Relaxed structures: YHBrI

In YHBrI, every Y atom was replaced by Sc or In. Each began in the structure of YHBrI, and the atoms and the lattice relaxed within its symmetry.

YHBrI (R3m), relaxed in rVV10 (our DFT code):
{"group": "R3m", "cell": {"a": 3.935, "c": 22.05}, "sites": [["Br", "3a", 0, 0, 0.5801], ["H", "3a", 0, 0, 0.3345], ["I", "3a", 0, 0, 0.765], ["Y", "3a", 0, 0, 0.9998]]}

YHBrI (R3m), relaxed in HSE06+D3(BJ) (our DFT code):
{"group": "R3m", "cell": {"a": 3.854, "c": 21.512}, "sites": [["Br", "3a", 0, 0, 0.5798], ["H", "3a", 0, 0, 0.3347], ["I", "3a", 0, 0, 0.765], ["Y", "3a", 0, 0, 0.9998]]}

YHBrI (R3m), relaxed in LDA (SIESTA):
{"group": "R3m", "cell": {"a": 3.829, "c": 21.37}, "sites": [["Br", "3a", 0, 0, 0.5799], ["H", "3a", 0, 0, 0.3346], ["I", "3a", 0, 0, 0.7651], ["Y", "3a", 0, 0, 0.9997]]}

ScHBrI (R3m), relaxed in rev-vdW-DF2 (VASP):
{"group": "R3m", "cell": {"a": 3.695, "c": 21.673}, "sites": [["Br", "3a", 0, 0, 0.5832], ["H", "3a", 0, 0, 0.3353], ["I", "3a", 0, 0, 0.7611], ["Sc", "3a", 0, 0, 0.9998]]}

ScHBrI (R3m), relaxed in HSE06+D3(BJ) (our DFT code):
{"group": "R3m", "cell": {"a": 3.647, "c": 21.15}, "sites": [["Br", "3a", 0, 0, 0.582], ["H", "3a", 0, 0, 0.3352], ["I", "3a", 0, 0, 0.7623], ["Sc", "3a", 0, 0, 0.9998]]}

ScHBrI (R3m), relaxed in LDA (SIESTA):
{"group": "R3m", "cell": {"a": 3.632, "c": 21.101}, "sites": [["Br", "3a", 0, 0, 0.4178], ["H", "3a", 0, 0, 0.6647], ["I", "3a", 0, 0, 0.2378], ["Sc", "3a", 0, 0, 0.0004]]}

InHBrI (R3m), unstable to distortion according to a learned potential, relaxed in rev-vdW-DF2 (VASP):
{"group": "R3m", "cell": {"a": 3.689, "c": 23.927}, "sites": [["Br", "3a", 0, 0, 0.4231], ["H", "3a", 0, 0, 0.662], ["I", "3a", 0, 0, 0.2288], ["In", "3a", 0, 0, 0.0068]]}

InHBrI (R3m), unstable to distortion according to a learned potential, relaxed in r2SCAN+D3(BJ) (VASP) (doubtful: it relaxed to a cell whose proportions differ from the given one's by over 8%):
{"group": "R3m", "cell": {"a": 3.781, "c": 22.505}, "sites": [["Br", "3a", 0, 0, 0.5798], ["H", "3a", 0, 0, 0.3347], ["I", "3a", 0, 0, 0.7648], ["In", "3a", 0, 0, 0.9999]]}

InHBrI (R3m), unstable to distortion according to a learned potential, relaxed in HSE06+D3(BJ) (our DFT code) (doubtful: it relaxed to a cell whose proportions differ from the given one's by over 8%):
{"group": "R3m", "cell": {"a": 3.736, "c": 21.846}, "sites": [["Br", "3a", 0, 0, 0.5785], ["H", "3a", 0, 0, 0.3346], ["I", "3a", 0, 0, 0.766], ["In", "3a", 0, 0, 0.0002]]}

InHBrI (R3m), unstable to distortion according to a learned potential, relaxed in LDA (SIESTA):
{"group": "R3m", "cell": {"a": 3.621, "c": 23.271}, "sites": [["Br", "3a", 0, 0, 0.5745], ["H", "3a", 0, 0, 0.3387], ["I", "3a", 0, 0, 0.7735], ["In", "3a", 0, 0, 0.9926]]}

InHBrI (R3m), held on the lattice of YHBrI, relaxed in rVV10 (our DFT code):
{"group": "R3m", "cell": {"a": 3.935, "c": 22.05}, "sites": [["Br", "3a", 0, 0, 0.4245], ["H", "3a", 0, 0, 0.665], ["I", "3a", 0, 0, 0.2302], ["In", "3a", 0, 0, 0.001]]}

InHBrI (R3m), held on the lattice of YHBrI, relaxed in rev-vdW-DF2 (VASP):
{"group": "R3m", "cell": {"a": 3.894, "c": 22.044}, "sites": [["Br", "3a", 0, 0, 0.5773], ["H", "3a", 0, 0, 0.3349], ["I", "3a", 0, 0, 0.7674], ["In", "3a", 0, 0, 0.9996]]}

InHBrI (R3m), held on the lattice of YHBrI, relaxed in r2SCAN+D3(BJ) (VASP):
{"group": "R3m", "cell": {"a": 3.904, "c": 22.151}, "sites": [["Br", "3a", 0, 0, 0.5804], ["H", "3a", 0, 0, 0.3342], ["I", "3a", 0, 0, 0.7645], ["In", "3a", 0, 0, 0.0002]]}

InHBrI (R3m), held on the lattice of YHBrI, relaxed in HSE06+D3(BJ) (our DFT code):
{"group": "R3m", "cell": {"a": 3.854, "c": 21.511}, "sites": [["Br", "3a", 0, 0, 0.579], ["H", "3a", 0, 0, 0.3342], ["I", "3a", 0, 0, 0.7658], ["In", "3a", 0, 0, 0.0003]]}

InHBrI (R3m), held on the lattice of YHBrI, relaxed in LDA (SIESTA):
{"group": "R3m", "cell": {"a": 3.829, "c": 21.369}, "sites": [["Br", "3a", 0, 0, 0.5743], ["H", "3a", 0, 0, 0.3351], ["I", "3a", 0, 0, 0.7705], ["In", "3a", 0, 0, 0.9994]]}
